Relaxed structures: HfWO5

Biaxial strain was applied to HfWO5 in the (010) plane. Positive strain is tensile. Indices refer to the conventional cell of the ordered crystal (Pmn21). The atoms and the rest of the lattice relaxed, so that the only stress is the imposed one.

HfWO5 (Pmn21), -1% biaxial strain in the (010) plane, relaxed in LDA (VASP):
{"group": "Pmn2_1", "cell": {"a": 3.774, "b": 3.891, "c": 12.995}, "sites": [["Hf", "2a", 0, 0.9935, 0.1472], ["O", "2a", 0, 0.0233, 0.3286], ["O", "2a", 0, 0.4675, 0.8499], ["O", "2a", 0, 0.494, 0.1293], ["O", "2a", 0, 0.9821, 0.9892], ["O", "2a", 0, 0.9955, 0.7022], ["W", "2a", 0, 0.9241, 0.8537]]}

HfWO5 (Pmn21), -0.5% biaxial strain in the (010) plane, relaxed in LDA (VASP):
{"group": "Pmn2_1", "cell": {"a": 3.793, "b": 3.881, "c": 13.06}, "sites": [["Hf", "2a", 0, 0.9945, 0.1477], ["O", "2a", 0, 0.0214, 0.3286], ["O", "2a", 0, 0.4708, 0.8498], ["O", "2a", 0, 0.4949, 0.1285], ["O", "2a", 0, 0.9838, 0.989], ["O", "2a", 0, 0.9959, 0.7025], ["W", "2a", 0, 0.9298, 0.8539]]}

HfWO5 (Pmn21), +0.5% biaxial strain in the (010) plane, relaxed in LDA (VASP):
{"group": "Pmn2_1", "cell": {"a": 3.831, "b": 3.862, "c": 13.192}, "sites": [["Hf", "2a", 0, 0.9963, 0.1488], ["O", "2a", 0, 0.0177, 0.3286], ["O", "2a", 0, 0.4767, 0.8496], ["O", "2a", 0, 0.4963, 0.1271], ["O", "2a", 0, 0.9867, 0.9886], ["O", "2a", 0, 0.9967, 0.703], ["W", "2a", 0, 0.9404, 0.8544]]}

HfWO5 (Pmn21), +1% biaxial strain in the (010) plane, relaxed in LDA (VASP):
{"group": "Pmn2_1", "cell": {"a": 3.85, "b": 3.852, "c": 13.257}, "sites": [["Hf", "2a", 0, 0.9969, 0.1494], ["O", "2a", 0, 0.016, 0.3285], ["O", "2a", 0, 0.4791, 0.8495], ["O", "2a", 0, 0.4969, 0.1265], ["O", "2a", 0, 0.988, 0.9883], ["O", "2a", 0, 0.9971, 0.7032], ["W", "2a", 0, 0.9452, 0.8546]]}

HfWO5 (Pmn21), +1% biaxial strain in the (010) plane, other dimensions held, relaxed in LDA (VASP):
{"group": "Pmn2_1", "cell": {"a": 3.85, "b": 3.871, "c": 13.257}, "sites": [["Hf", "2a", 0, 0.9966, 0.149], ["O", "2a", 0, 0.0173, 0.3284], ["O", "2a", 0, 0.4788, 0.8495], ["O", "2a", 0, 0.4966, 0.1277], ["O", "2a", 0, 0.9874, 0.9881], ["O", "2a", 0, 0.9972, 0.7031], ["W", "2a", 0, 0.9416, 0.8542]]}
